Relaxed structures: VSnS4

Sheets with different numbers of (100) layers were taken from layered VSnS4, stacked as in the bulk. Indices refer to the conventional cell of the ordered crystal (C2/m). On the hexagonal axes of the simpler crystal in which V and Sn aren't told apart, (100) is of the type {0001}. Each sheet stands free in vacuum, and its atoms and in-plane lattice relaxed.

VSnS4 (C2/m), spin-polarized, relaxed in r2SCAN+rVV10 (VASP):
{"group": "C2/m", "cell": {"a": 12.979, "b": 3.477, "c": 6.233, "beta": 118.17}, "sites": [["S", "4i", 0.1213, 0, 0.4679], ["S", "4i", 0.1236, 0.5, 0.9366], ["Sn", "2a", 0, 0, 0], ["V", "2d", 0, 0.5, 0.5]]}

A sheet of VSnS4 (C2/m), 2 layers, spin-polarized, relaxed in r2SCAN+rVV10 (VASP):
12
Lattice="6.2343 0 0 0 3.4662 0 0 0 21.2573" pbc="T T F"
S 5.033 1.733 6.308
S 2.23 0 6.411
Sn 0.009 0 7.62
V 3.083 1.733 7.918
S 4.12 0 9.171
S 1.11 1.733 9.157
S 2.041 0 12.101
S 5.265 1.733 12.086
V 0.068 0 13.339
Sn 3.142 1.733 13.637
S 0.921 1.733 14.846
S 4.353 0 14.95
